Crystal record: YSc3InN5 (Cm)

The starting structure is that of ScN (Fm-3m), with 1/5 of the Sc replaced by Y and 1/5 of the Sc replaced by In in one ordered arrangement.

How was it computed?
We optimised the atoms and lattice with plane-wave PBEsol in VASP, keeping the symmetry. For comparison we relaxed it with the machine-learned potential PET-OMAD-S.

Computing times, on virtual CPUs of a shared server
Method | k-points | One run
PBEsol (VASP) | 7×7×7 | 3.3 min on 4 CPUs
PET-OMAD-S | n/a | under 1 s on 1 CPU
One run is the wall time to compute the 10-atom cell from scratch, at fixed geometry with those k-points, plus any analysis of its bands, orbitals and charges, which differs between methods.

Where are the atoms?
The crystal is monoclinic (Cm). Its primitive cell in POSCAR format:
YSc3InN5
1.0
0 0 -3.2556
-3.802 -3.8183 1.6278
-5.9364 3.8183 1.6278
N Sc Y In
5 3 1 1
Direct
0.2056 0.1159 0.2953
0.9894 0.4811 0.4976
0.81 0.9174 0.7027
0.5962 0.2854 0.9069
0.4002 0.6997 0.1007
0.0026 0.002 0.0031
0.8002 0.3972 0.2033
0.3977 0.199 0.5964
0.1996 0.6004 0.7987
0.5985 0.8018 0.3952

Y has 6 N at 2.30 to 2.36 Å; Sc has 6 N at 2.22 to 2.33 Å; In has 6 N at 2.26 to 2.38 Å.

What does the calculation predict?
Property | PBEsol | PET-OMAD-S
Band gap (eV) | 0.66 | n/a
Formation energy (eV/atom) | −1.556 | −1.560
Volume per atom (Å³) | 12.11 | 12.05
Bulk modulus (GPa) | n/a | 185
Harmonic-mean electron mass (m_e) | 0.369 | n/a
Harmonic-mean hole mass (m_e) | 0.53 | n/a

In PBEsol the gap is indirect; the valence edge is mainly N p; the conduction edge is mainly Sc d and Y d.

What is known of its stability?
At 0 K, PET-OMAD-S finds no imaginary vibration in a supercell of 80 atoms.